Computed properties of Co6Ga4Sn3Ge (C2)

Co6Ga4Sn3Ge was derived from Co3Ga2Ge2 (Immm) by replacing 75% of the Ge by Sn in an ordered pattern.

How was it computed?
r2SCAN: meta-GGA DFT (our DFT code), gave the structure
HSE06: hybrid DFT (our DFT code), at the r2SCAN geometry

Computing times, on virtual CPUs of a shared AMD EPYC server
Method | k-points | One run
r2SCAN (our DFT code) | 7×6×7 | 4.4 min on 8 CPUs
r2SCAN (VASP) | 7×6×7 | not given
HSE06 (our DFT code) | 7×6×7 | 7.1 min on 16 CPUs
PBEsol+DMFT (w2dynamics) | 6×6×6 | not given
One run is the wall time to compute the 14-atom cell from scratch, at fixed geometry with those k-points, plus any analysis of its bands, orbitals and charges, which differs between methods. DMFT's k-points and times are for primitive cells, which can have fewer atoms, and one run covers its bands and all the iterations of its loop.

r2SCAN tends to overstate a metal's moments. HSE06 tends to make a metal's bands too wide and its moments too large, so a GGA is often nearer to measurement. The density of states is a broadened average over interpolated bands, and can be 20% or more from the value at the Fermi level itself. Bulk Co6Ga4Sn3Ge was computed with parallel spins. At its relaxed geometry under PBEsol, one antiparallel start ends within 15 meV per magnetic atom, so the true order is left open. That test may not hold for r2SCAN, which finds much larger moments.

Where are the atoms?
data_Co6Ga4Sn3Ge
_symmetry_space_group_name_H-M 'C2'
_symmetry_Int_Tables_number 5
_cell_length_a 5.877
_cell_length_b 11.714
_cell_length_c 5.884
_cell_angle_alpha 90
_cell_angle_beta 92.24
_cell_angle_gamma 90
loop_
_atom_site_label
_atom_site_fract_x
_atom_site_fract_y
_atom_site_fract_z
Co1 0.2412 0.2534 0.2564
Co2 0.255 0.0078 0.257
Co3 0.2372 0.485 0.2621
Ga1 0 0.3676 0
Ga2 0 0.8676 0.5
Ga3 0 0.1311 0
Ga4 0 0.6332 0.5
Sn1 0 0.6269 0
Sn2 0 0.1288 0.5
Sn3 0 0.8755 0
Ge1 0 0.377 0.5

What does the calculation predict?
Property | Method and value
Formation energy (eV/atom) | r2SCAN gives −0.022
Spin moment per atom (μB) | r2SCAN gives 0.23, HSE06 gives 0.37
Volume per atom (Å³) | r2SCAN gives 14.45
Density of states within 0.4 eV of E_F (states/eV per atom) | r2SCAN gives 0.43, HSE06 gives 0.20

It has no band gap in r2SCAN, and the states at the Fermi level are mainly Co d. It has none in HSE06 either. PBEsol in our DFT code disagrees on the density of states within 0.4 eV of E_F, giving 0.60 states/eV per atom. Dynamical mean-field theory (PBEsol+DMFT in w2dynamics; U = 7.3 eV and J = 0.88 eV on Co d) describes the paramagnet at 600 K. Such results depend on U and J. The paramagnet is a Fermi liquid. It has a mass enhancement of 1.5 and no large unscreened d moment.

What is known of its stability?
At 0 K, the machine-learned potential PET-OMat-S finds no imaginary vibration at the zone centre. Its r2SCAN energy of mixing from Co3Ga2Ge2 and Co3Ga2Sn2 in the Immm structure is +4 meV/atom.